Computed properties of Be2SnGeSb2As2 (C2)

This crystal was built from BeSnPAs (I212121) by replacing 50% of the Sn by Ge in an ordered pattern, then replacing P by Sb.

The geometry is from r2SCAN (500 eV cutoff) under symmetry constraints. Values from the hybrid HSE06, PBEsol and the machine-learned potential PET-OMAD-S follow a separate relaxation.

Computing times, on virtual CPUs of a shared AMD EPYC server
Method | k-points | One run
r2SCAN | 9×9×9 | 4 min on 2 CPUs
PBEsol | 9×9×9 | 2.4 min on 2 CPUs
HSE06 | 9×9×9 | 94 s on 16 CPUs
HISS | 9×9×9 | 98 s on 16 CPUs
PET-OMAD-S | n/a | under 1 s on 1 CPU
One run is the wall time to compute the 8-atom cell from scratch, at fixed geometry with those k-points, plus any analysis of its bands, orbitals and charges, which differs between methods.

Spin-orbit coupling is left out of the properties listed below, though the crystal holds Sb.

Property | r2SCAN | HSE06 | PBEsol | PET-OMAD-S
Band gap (eV) | 0.17 | 0.51 | 0.00 | n/a
Formation energy (eV/atom) | −0.089 | −0.101 | −0.016 | −0.027
Volume per atom (Å³) | 23.86 | 23.67 | 23.45 | 23.45
Bulk modulus (GPa) | n/a | n/a | n/a | 58
Harmonic-mean electron mass (m_e) | n/a | 0.186 | n/a | n/a
Harmonic-mean hole mass (m_e) | n/a | 0.15 | n/a | n/a

The hybrid HISS in a DFT program disagrees on the band gap, giving 0.80 eV.

At 0 K, r2SCAN finds no imaginary vibration at the zone centre.

The crystal is monoclinic (C2). Its primitive cell in fractional coordinates:
a, b, c = 7.064, 7.064, 7.068 Å; α, β, γ = 131.97°, 132.06°, 70.15°
Be 0.8633 0.1133 0.75
Be 0.637 0.387 0.25
Sb 0.7334 0.4493 0.6917
Sb 0.2576 0.0417 0.8083
As 0.9696 0.2677 0.2289
As 0.5388 0.7406 0.2711
Ge 0.3687 0.6187 0.75
Sn 0.1315 0.8815 0.25

Be has 2 As at 2.28 to 2.33 and 2 Sb at 2.43 to 2.44 Å; Sn has 2 As at 2.64 and 2 Sb at 2.77 Å; Ge has 2 As at 2.51 and 2 Sb at 2.63 Å.